Relaxed structures: Nb2W2S7Te

One point defect at a time was put into Nb2W2S7Te: Te-on-S antisite (site 1 of 7); S-on-W antisite (site 2 of 2); O interstitial. The perfect cell has 36 atoms. Its lattice was held, and the atoms relaxed.

A neutral Te-on-S antisite (site 1 of 7) in Nb2W2S7Te (P3m1), 36-atom cell, relaxed in r2SCAN+D3(BJ):
{"group": "P31m", "cell": {"a": 5.675, "c": 25.101}, "sites": [["Nb", "1a", 0, 0, 0.6117], ["Nb", "2b", "1/3", "2/3", 0.6118], ["Nb", "3c", 0, 0.339, 0.3782], ["S", "1a", 0, 0, 0.4373], ["S", "1a", 0, 0, 0.8216], ["S", "1a", 0, 0, 0.943], ["S", "2b", "1/3", "2/3", 0.3152], ["S", "2b", "1/3", "2/3", 0.4407], ["S", "2b", "1/3", "2/3", 0.8216], ["S", "2b", "1/3", "2/3", 0.943], ["S", "3c", 0, 0.3329, 0.062], ["S", "3c", 0, 0.3334, 0.5522], ["S", "3c", 0, 0.3349, 0.1834], ["Te", "1a", 0, 0, 0.2987], ["Te", "3c", 0, 0.3333, 0.6938], ["W", "1a", 0, 0, 0.1229], ["W", "2b", "1/3", "2/3", 0.1225], ["W", "3c", 0, 0.3333, 0.8823]]}

A neutral Te-on-S antisite (site 1 of 7) in Nb2W2S7Te (P3m1), 36-atom cell, relaxed in rVV10:
{"group": "P31m", "cell": {"a": 5.75, "c": 25.311}, "sites": [["Nb", "1a", 0, 0, 0.6117], ["Nb", "2b", "1/3", "2/3", 0.6118], ["Nb", "3c", 0, 0.339, 0.3776], ["S", "1a", 0, 0, 0.4371], ["S", "1a", 0, 0, 0.8218], ["S", "1a", 0, 0, 0.9441], ["S", "2b", "1/3", "2/3", 0.3143], ["S", "2b", "1/3", "2/3", 0.4406], ["S", "2b", "1/3", "2/3", 0.8218], ["S", "2b", "1/3", "2/3", 0.9441], ["S", "3c", 0, 0.3329, 0.0612], ["S", "3c", 0, 0.3334, 0.5517], ["S", "3c", 0, 0.335, 0.1835], ["Te", "1a", 0, 0, 0.2973], ["Te", "3c", 0, 0.3333, 0.695], ["W", "1a", 0, 0, 0.1226], ["W", "2b", "1/3", "2/3", 0.1222], ["W", "3c", 0, 0.3333, 0.883]]}

A neutral S-on-W antisite (site 2 of 2) in Nb2W2S7Te (P3m1), 36-atom cell, relaxed in r2SCAN+D3(BJ) (doubtful: the cells may differ in a second way, such as a distortion that only some of them made, so their differences needn't come from the stated change):
36
Lattice="0 5.6752 0 -4.9149 -2.8376 0 0 0 25.1013" pbc="T T T"
S -3.289 0.004 1.656
S -0.013 0.005 1.656
S -1.651 2.842 1.656
W -3.29 -1.887 3.18
W -1.651 0.951 3.179
W -0.013 3.788 3.18
S -3.289 0.005 4.704
S -0.013 0.005 4.705
S -1.651 2.842 4.704
S -3.299 -1.882 7.733
S -1.661 0.956 7.733
S -0.022 3.794 7.733
Nb -3.299 0.009 9.301
Nb -0.024 0.011 9.301
Nb -1.659 2.849 9.301
S -3.299 -1.88 10.87
S -1.66 0.956 10.87
S -0.024 3.794 10.87
S -3.318 0.103 13.835
S -4.89 2.821 13.833
S -1.75 2.818 13.835
Nb -3.322 -1.71 15.349
Nb -0.183 3.727 15.349
Nb -1.542 0.887 15.357
Te -3.322 0.059 17.45
Te -1.714 2.844 17.45
Te -0.011 0.003 17.456
S -3.238 -1.773 20.69
S -1.74 1.002 20.659
S -0.086 3.687 20.69
W -3.274 0.051 22.209
S -4.249 2.45 22.233
W -1.684 2.806 22.209
S -3.237 -1.777 23.735
S -1.726 0.994 23.734
S -0.082 3.687 23.735

A neutral S-on-W antisite (site 2 of 2) in Nb2W2S7Te (P3m1), 36-atom cell, relaxed in rVV10 (doubtful: the cells may differ in a second way, such as a distortion that only some of them made, so their differences needn't come from the stated change):
36
Lattice="0 5.7498 0 -4.9795 -2.8749 0 0 0 25.3105" pbc="T T T"
S -3.33 0.003 1.659
S -0.012 0.004 1.657
S -1.67 2.878 1.659
W -3.331 -1.913 3.207
W -1.671 0.962 3.206
W -0.011 3.837 3.207
S -3.331 0.003 4.756
S -0.011 0.004 4.757
S -1.671 2.879 4.756
S -3.342 -1.907 7.776
S -1.682 0.969 7.776
S -0.022 3.844 7.776
Nb -3.342 0.01 9.367
Nb -0.023 0.011 9.367
Nb -1.682 2.885 9.367
S -3.343 -1.905 10.958
S -1.682 0.968 10.958
S -0.024 3.843 10.958
S -3.36 0.1 13.934
S -4.956 2.859 13.933
S -1.769 2.856 13.934
Nb -3.364 -1.733 15.469
Nb -1.562 0.899 15.476
Nb -0.183 3.776 15.469
Te -0.014 0.005 17.619
Te -3.365 0.056 17.611
Te -1.734 2.882 17.611
S -1.768 1.018 20.83
S -3.277 -1.786 20.857
S -0.094 3.726 20.857
W -3.32 0.056 22.407
S -4.308 2.484 22.436
W -1.711 2.843 22.407
S -3.275 -1.789 23.966
S -1.754 1.01 23.959
S -0.09 3.726 23.966

A neutral O interstitial in Nb2W2S7Te (P3m1), 36-atom cell, relaxed in r2SCAN+D3(BJ) (doubtful: the cells may differ in a second way, such as a distortion that only some of them made, so their differences needn't come from the stated change):
{"group": "P31m", "cell": {"a": 5.675, "c": 25.101}, "sites": [["Nb", "1a", 0, 0, 0.3615], ["Nb", "2b", "1/3", "2/3", 0.3614], ["Nb", "3c", 0, 0.677, 0.5976], ["O", "1a", 0, 0, 0.6417], ["S", "1a", 0, 0, 0.5324], ["S", "1a", 0, 0, 0.8351], ["S", "1a", 0, 0, 0.9531], ["S", "2b", "1/3", "2/3", 0.539], ["S", "2b", "1/3", "2/3", 0.8323], ["S", "2b", "1/3", "2/3", 0.9549], ["S", "3c", 0, 0.3332, 0.0692], ["S", "3c", 0, 0.3334, 0.1902], ["S", "3c", 0, 0.6662, 0.4238], ["S", "3c", 0, 0.6668, 0.2993], ["Te", "1a", 0, 0, 0.7359], ["Te", "2b", "1/3", "2/3", 0.6817], ["W", "1a", 0, 0, 0.1298], ["W", "2b", "1/3", "2/3", 0.1298], ["W", "3c", 0, 0.3407, 0.8938]]}

A neutral O interstitial in Nb2W2S7Te (P3m1), 36-atom cell, relaxed in rVV10 (doubtful: the cells may differ in a second way, such as a distortion that only some of them made, so their differences needn't come from the stated change):
{"group": "P31m", "cell": {"a": 5.75, "c": 25.311}, "sites": [["Nb", "1a", 0, 0, 0.3611], ["Nb", "2b", "1/3", "2/3", 0.361], ["Nb", "3c", 0, 0.6768, 0.5969], ["O", "1a", 0, 0, 0.6413], ["S", "1a", 0, 0, 0.5314], ["S", "1a", 0, 0, 0.8359], ["S", "1a", 0, 0, 0.9545], ["S", "2b", "1/3", "2/3", 0.538], ["S", "2b", "1/3", "2/3", 0.8327], ["S", "2b", "1/3", "2/3", 0.9563], ["S", "3c", 0, 0.3331, 0.0689], ["S", "3c", 0, 0.3334, 0.1908], ["S", "3c", 0, 0.6661, 0.4237], ["S", "3c", 0, 0.6668, 0.2986], ["Te", "1a", 0, 0, 0.7353], ["Te", "2b", "1/3", "2/3", 0.6818], ["W", "1a", 0, 0, 0.13], ["W", "2b", "1/3", "2/3", 0.1299], ["W", "3c", 0, 0.3411, 0.8947]]}
